Relaxed structures: Fe4Co

One point defect at a time was put into Fe4Co: Co vacancy; Fe-on-Co antisite; O interstitial. The perfect cell has 25 atoms. Its lattice was held, and the atoms relaxed.

A neutral Co vacancy in Fe4Co (I4/m), 25-atom cell, spin-polarized, relaxed in PBE:
{"group": "I4/m", "cell": {"a": 6.373, "c": 14.239}, "sites": [["Co", "4e", 0, 0, 0.2035], ["Co", "4e", 0, 0, 0.3995], ["Fe", "8h", 0.0907, 0.702, 0.5], ["Fe", "16i", 0.0965, 0.7126, 0.0971], ["Fe", "16i", 0.0998, 0.6991, 0.3009]]}

A neutral Fe-on-Co antisite in Fe4Co (I4/m), 25-atom cell, spin-polarized, relaxed in PBE:
{"group": "I4/m", "cell": {"a": 6.373, "c": 14.239}, "sites": [["Co", "4e", 0, 0, 0.2001], ["Co", "4e", 0, 0, 0.4001], ["Fe", "2a", 0, 0, 0], ["Fe", "8h", 0.1001, 0.7011, 0.5], ["Fe", "16i", 0.099, 0.7014, 0.3001], ["Fe", "16i", 0.0995, 0.701, 0.1003]]}

A neutral O interstitial in Fe4Co (I4/m), 25-atom cell, spin-polarized, relaxed in PBE:
26
Lattice="-6.3733 0 0 0 -6.3733 0 3.1867 -3.1867 7.1195" pbc="T T T"
Co -0.307 -6.173 0.028
Fe -2.567 -5.051 0.026
Fe -5.1 -3.808 0.027
Fe -1.273 -2.537 0.026
Fe -3.517 -1.45 0.024
O -5.087 -0.616 0.027
Fe -1.914 -6.986 1.521
Fe -4.466 -5.722 1.464
Fe -0.668 -4.402 1.49
Co -3.173 -3.22 1.496
Fe 0.633 -1.891 1.459
Fe -3.823 -7.647 2.899
Co -0.015 -6.342 2.891
Fe -2.571 -5.078 2.899
Fe 1.274 -3.802 2.862
Fe -1.284 -2.528 2.894
Fe 0.616 -8.265 4.273
Fe -1.914 -6.988 4.309
Fe 1.902 -5.715 4.279
Fe -0.635 -4.46 4.274
Co -3.201 -3.156 4.281
Fe -1.278 -8.907 5.707
Fe 2.52 -7.588 5.682
Co 0.013 -6.408 5.675
Fe -2.553 -5.077 5.714
Fe 1.276 -3.798 5.651
